Relaxed structures: PdPtTe2

One point defect at a time was put into PdPtTe2: Te-on-Pt antisite; N interstitial. The perfect cell has 36 atoms. Its lattice was held, and the atoms relaxed.

A neutral Te-on-Pt antisite in PdPtTe2 (P-3m1), 36-atom cell, relaxed in PBEsol (VASP):
{"group": "R-3m", "cell": {"a": 12.549, "c": 16.797}, "sites": [["Pd", "3b", 0, 0, 0.5], ["Pd", "6c", 0, 0, 0.1648], ["Pd", "18g", 0, 0.3285, 0.5], ["Pt", "6c", 0, 0, 0.3304], ["Pt", "18f", 0, 0.3334, 0], ["Te", "3a", 0, 0, 0], ["Te", "18h", 0.0962, 0.5481, 0.7563], ["Te", "18h", 0.1091, 0.2182, 0.4117], ["Te", "18h", 0.11, 0.555, 0.4146]]}

A neutral N interstitial in PdPtTe2 (P-3m1), 36-atom cell, relaxed in PBEsol (VASP):
{"group": "R3m", "cell": {"a": 12.549, "c": 16.797}, "sites": [["N", "3a", 0, 0, 0.1043], ["Pd", "9b", 0.2078, 0.1039, 0.1148], ["Pd", "9b", 0.2201, 0.4401, 0.4481], ["Pd", "9b", 0.2222, 0.4444, 0.1154], ["Pt", "9b", 0.2189, 0.4378, 0.6116], ["Pt", "9b", 0.2211, 0.1106, 0.6167], ["Pt", "9b", 0.2218, 0.4436, 0.9485], ["Te", "3a", 0, 0, 0.3619], ["Te", "3a", 0, 0, 0.6977], ["Te", "3a", 0, 0, 0.9863], ["Te", "9b", 0.0967, 0.5484, 0.521], ["Te", "9b", 0.1063, 0.5531, 0.8713], ["Te", "9b", 0.1093, 0.2186, 0.5345], ["Te", "18c", 0.0013, 0.3317, 0.0292]]}
